Relaxed structures: YbCo2Ge2

In YbCo2Ge2, a fraction x of the Yb atoms was replaced by Ca. Every composition used one cell of 10 atoms with 2 of these sites, and the atoms and the lattice relaxed.

YbCo2Ge2 (I4/mmm), relaxed in r2SCAN (our DFT code):
{"group": "I4/mmm", "cell": {"a": 3.911, "c": 10.122}, "sites": [["Co", "4d", 0, 0.5, 0.25], ["Ge", "4e", 0, 0, 0.3709], ["Yb", "2a", 0, 0, 0]]}

YbCo2Ge2 (started in I4/mmm), relaxed in PBEsol (our DFT code) (doubtful: it relaxed to a cell whose proportions differ from the given one's by over 8%):
{"group": "Fmmm", "cell": {"a": 5.491, "b": 5.492, "c": 10.074}, "sites": [["Co", "8f", 0.25, 0.25, 0.25], ["Ge", "8i", 0, 0, 0.3723], ["Yb", "4a", 0, 0, 0]]}

YbCo2Ge2 (started in I4/mmm), relaxed in rev-vdW-DF2 (VASP):
{"group": "Fmmm", "cell": {"a": 5.574, "b": 5.576, "c": 10.175}, "sites": [["Co", "8f", 0.25, 0.25, 0.25], ["Ge", "8i", 0, 0, 0.37], ["Yb", "4a", 0, 0, 0]]}

YbCo2Ge2 (started in I4/mmm), relaxed in BEEF-vdW (VASP):
{"group": "Fmmm", "cell": {"a": 5.6, "b": 5.602, "c": 10.214}, "sites": [["Co", "8f", 0.25, 0.25, 0.25], ["Ge", "8i", 0, 0, 0.3712], ["Yb", "4a", 0, 0, 0]]}

YbCo2Ge2 (I4/mmm), relaxed in HSE06 (our DFT code):
{"group": "I4/mmm", "cell": {"a": 3.952, "c": 10.092}, "sites": [["Co", "4d", 0, 0.5, 0.25], ["Ge", "4e", 0, 0, 0.3661], ["Yb", "2a", 0, 0, 0]]}

CaYbCo4Ge4 (Cmmm), relaxed in PBEsol (our DFT code) (doubtful: it relaxed to a cell whose proportions differ from the given one's by over 8%):
{"group": "Cmmm", "cell": {"a": 5.515, "b": 10.127, "c": 5.515}, "sites": [["Ca", "2a", 0, 0, 0], ["Co", "8m", 0.25, 0.25, 0.2506], ["Ge", "4i", 0, 0.3708, 0], ["Ge", "4j", 0, 0.1292, 0.5], ["Yb", "2c", 0, 0.5, 0.5]]}

CaYbCo4Ge4 (Cmmm), relaxed in rev-vdW-DF2 (VASP):
{"group": "Cmmm", "cell": {"a": 5.581, "b": 10.237, "c": 5.583}, "sites": [["Ca", "2a", 0, 0, 0], ["Co", "8m", 0.25, 0.25, 0.2506], ["Ge", "4i", 0, 0.3695, 0], ["Ge", "4j", 0, 0.1304, 0.5], ["Yb", "2c", 0, 0.5, 0.5]]}

CaYbCo4Ge4 (Cmmm), relaxed in BEEF-vdW (VASP):
{"group": "Cmmm", "cell": {"a": 5.625, "b": 10.287, "c": 5.627}, "sites": [["Ca", "2a", 0, 0, 0], ["Co", "8m", 0.25, 0.25, 0.2507], ["Ge", "4i", 0, 0.3699, 0], ["Ge", "4j", 0, 0.13, 0.5], ["Yb", "2c", 0, 0.5, 0.5]]}

CaYbCo4Ge4 (Cmmm), relaxed in HSE06 (our DFT code):
{"group": "Cmmm", "cell": {"a": 5.594, "b": 10.097, "c": 5.595}, "sites": [["Ca", "2a", 0, 0, 0], ["Co", "8m", 0.25, 0.25, 0.2496], ["Ge", "4i", 0, 0.3661, 0], ["Ge", "4j", 0, 0.1349, 0.5], ["Yb", "2c", 0, 0.5, 0.5]]}

CaCo2Ge2 (Fmmm), relaxed in r2SCAN (our DFT code):
{"group": "Fmmm", "cell": {"a": 5.565, "b": 5.567, "c": 10.28}, "sites": [["Ca", "4a", 0, 0, 0], ["Co", "8f", 0.25, 0.25, 0.25], ["Ge", "8i", 0, 0, 0.3677]]}

CaCo2Ge2 (Fmmm), relaxed in PBEsol (our DFT code) (doubtful: it relaxed to a cell whose proportions differ from the given one's by over 8%):
{"group": "Fmmm", "cell": {"a": 5.534, "b": 5.536, "c": 10.205}, "sites": [["Ca", "4a", 0, 0, 0], ["Co", "8f", 0.25, 0.25, 0.25], ["Ge", "8i", 0, 0, 0.3693]]}

CaCo2Ge2 (Fmmm), relaxed in rev-vdW-DF2 (VASP):
{"group": "Fmmm", "cell": {"a": 5.587, "b": 5.589, "c": 10.305}, "sites": [["Ca", "4a", 0, 0, 0], ["Co", "8f", 0.25, 0.25, 0.25], ["Ge", "8i", 0, 0, 0.3689]]}

CaCo2Ge2 (Fmmm), relaxed in HSE06 (our DFT code):
{"group": "Fmmm", "cell": {"a": 5.601, "b": 5.602, "c": 10.104}, "sites": [["Ca", "4a", 0, 0, 0], ["Co", "8f", 0.25, 0.25, 0.25], ["Ge", "8i", 0, 0, 0.3651]]}
